Relaxed structures: Rh5Co7

The amount of Ir in Rh5Co7 was varied, by putting it in place of one Co atom (site 1 of 7) in cells of 36 and 12 atoms. In each cell the atoms and the lattice relaxed.

Rh5Co7 (P3m1), spin-polarized, relaxed in r2SCAN:
{"group": "P3m1", "cell": {"a": 2.618, "c": 24.859}, "sites": [["Co", "1a", 0, 0, 0.289], ["Co", "1a", 0, 0, 0.6272], ["Co", "1a", 0, 0, 0.7969], ["Co", "1c", "2/3", "1/3", 0.0426], ["Co", "1c", "2/3", "1/3", 0.2119], ["Co", "1c", "2/3", "1/3", 0.3676], ["Co", "1c", "2/3", "1/3", 0.8731], ["Rh", "1a", 0, 0, 0.1268], ["Rh", "1a", 0, 0, 0.4508], ["Rh", "1a", 0, 0, 0.9588], ["Rh", "1c", "2/3", "1/3", 0.544], ["Rh", "1c", "2/3", "1/3", 0.7113]]}

Rh5Co7 (P3m1), spin-polarized, relaxed in HSE06:
{"group": "P3m1", "cell": {"a": 2.708, "c": 24.826}, "sites": [["Co", "1a", 0, 0, 0.2881], ["Co", "1a", 0, 0, 0.6281], ["Co", "1a", 0, 0, 0.7962], ["Co", "1c", "2/3", "1/3", 0.0421], ["Co", "1c", "2/3", "1/3", 0.2109], ["Co", "1c", "2/3", "1/3", 0.3672], ["Co", "1c", "2/3", "1/3", 0.874], ["Rh", "1a", 0, 0, 0.1265], ["Rh", "1a", 0, 0, 0.4549], ["Rh", "1a", 0, 0, 0.9587], ["Rh", "1c", "2/3", "1/3", 0.5419], ["Rh", "1c", "2/3", "1/3", 0.7114]]}

Ir substituting for Co (site 1 of 7) in Rh5Co7 (P3m1), 4.76% Ir, spin-polarized, relaxed in r2SCAN:
{"group": "P31m", "cell": {"a": 4.541, "c": 24.955}, "sites": [["Co", "1a", 0, 0, 0.2144], ["Co", "1a", 0, 0, 0.3681], ["Co", "1a", 0, 0, 0.8709], ["Co", "2b", "1/3", "2/3", 0.0426], ["Co", "2b", "1/3", "2/3", 0.2134], ["Co", "2b", "1/3", "2/3", 0.3685], ["Co", "2b", "1/3", "2/3", 0.8716], ["Co", "3c", 0, 0.3329, 0.6267], ["Co", "3c", 0, 0.3337, 0.7956], ["Co", "3c", 0, 0.3352, 0.2904], ["Ir", "1a", 0, 0, 0.0427], ["Rh", "1a", 0, 0, 0.5439], ["Rh", "1a", 0, 0, 0.7106], ["Rh", "2b", "1/3", "2/3", 0.5441], ["Rh", "2b", "1/3", "2/3", 0.7105], ["Rh", "3c", 0, 0.3333, 0.4511], ["Rh", "3c", 0, 0.3351, 0.1294], ["Rh", "3c", 0, 0.3352, 0.9561]]}

Ir substituting for Co (site 1 of 7) in Rh5Co7 (P3m1), 4.76% Ir, spin-polarized, relaxed in PBEsol:
{"group": "P31m", "cell": {"a": 4.505, "c": 24.659}, "sites": [["Co", "1a", 0, 0, 0.2134], ["Co", "1a", 0, 0, 0.3681], ["Co", "1a", 0, 0, 0.8717], ["Co", "2b", "1/3", "2/3", 0.043], ["Co", "2b", "1/3", "2/3", 0.213], ["Co", "2b", "1/3", "2/3", 0.3682], ["Co", "2b", "1/3", "2/3", 0.8721], ["Co", "3c", 0, 0.3334, 0.291], ["Co", "3c", 0, 0.3335, 0.6264], ["Co", "3c", 0, 0.3336, 0.7954], ["Ir", "1a", 0, 0, 0.0428], ["Rh", "1a", 0, 0, 0.5432], ["Rh", "1a", 0, 0, 0.7103], ["Rh", "2b", "1/3", "2/3", 0.5431], ["Rh", "2b", "1/3", "2/3", 0.7102], ["Rh", "3c", 0, 0.3334, 0.4519], ["Rh", "3c", 0, 0.3355, 0.1291], ["Rh", "3c", 0, 0.3355, 0.9565]]}

Ir substituting for Co (site 1 of 7) in Rh5Co7 (P3m1), 14.3% Ir, spin-polarized, relaxed in r2SCAN:
12
Lattice="2.6366 0 0 -1.3183 2.2833 0 0 0 25.0472" pbc="T T T"
Ir 1.318 0.761 1.069
Rh 0 0 3.328
Co 1.318 0.761 5.406
Co 0 0 7.331
Co 1.318 0.761 9.257
Rh 0 0 11.32
Rh 1.318 0.761 13.627
Co 0 0 15.682
Rh 1.318 0.761 17.761
Co 0 0 19.881
Co 1.318 0.761 21.761
Rh 0 0 23.86

Ir substituting for Co (site 1 of 7) in Rh5Co7 (P3m1), 14.3% Ir, spin-polarized, relaxed in PBEsol:
12
Lattice="2.6189 0 0 -1.3094 2.268 0 0 0 24.7656" pbc="T T T"
Ir 1.309 0.756 1.06
Rh 0 0 3.301
Co 1.309 0.756 5.358
Co 0 0 7.261
Co 1.309 0.756 9.163
Rh 0 0 11.215
Rh 1.309 0.756 13.45
Co 0 0 15.494
Rh 1.309 0.756 17.55
Co 0 0 19.64
Co 1.309 0.756 21.518
Rh 0 0 23.585

Ir substituting for Co (site 1 of 7) in Rh5Co7 (P3m1), 14.3% Ir, spin-polarized, relaxed in HSE06:
12
Lattice="2.6943 0 0 -1.3472 2.3333 0 0 0 25.0981" pbc="T T T"
Ir 1.347 0.778 1.058
Rh 0 0 3.262
Co 1.347 0.778 5.378
Co 0 0 7.314
Co 1.347 0.778 9.293
Rh 0 0 11.439
Rh 1.347 0.778 13.64
Co 0 0 15.688
Rh 1.347 0.778 17.8
Co 0 0 19.91
Co 1.347 0.778 21.843
Rh 0 0 23.963
